Relaxed structures: BaCu2S2

In BaCu2S2, every Ba atom was replaced by Be, Mg or Cd. Each began in the structure of BaCu2S2, and the atoms and the lattice relaxed within its symmetry.

BeCu2S2 (I4/mmm), unstable to distortion according to a learned potential, relaxed in PBEsol (VASP):
{"group": "I4/mmm", "cell": {"a": 3.363, "c": 12.38}, "sites": [["Be", "2a", 0, 0, 0], ["Cu", "4d", 0, 0.5, 0.25], ["S", "4e", 0, 0, 0.3862]]}

MgCu2S2 (I4/mmm), unstable to distortion according to a learned potential, relaxed in r2SCAN (VASP):
{"group": "I4/mmm", "cell": {"a": 3.507, "c": 12.614}, "sites": [["Cu", "4d", 0, 0.5, 0.25], ["Mg", "2a", 0, 0, 0], ["S", "4e", 0, 0, 0.3802]]}

MgCu2S2 (I4/mmm), unstable to distortion according to a learned potential, relaxed in PBEsol (VASP):
{"group": "I4/mmm", "cell": {"a": 3.495, "c": 12.453}, "sites": [["Cu", "4d", 0, 0.5, 0.25], ["Mg", "2a", 0, 0, 0], ["S", "4e", 0, 0, 0.3799]]}

CdCu2S2 (I4/mmm), unstable to distortion according to a learned potential, relaxed in PBEsol (VASP):
{"group": "I4/mmm", "cell": {"a": 3.581, "c": 12.604}, "sites": [["Cd", "2a", 0, 0, 0], ["Cu", "4d", 0, 0.5, 0.25], ["S", "4e", 0, 0, 0.3713]]}
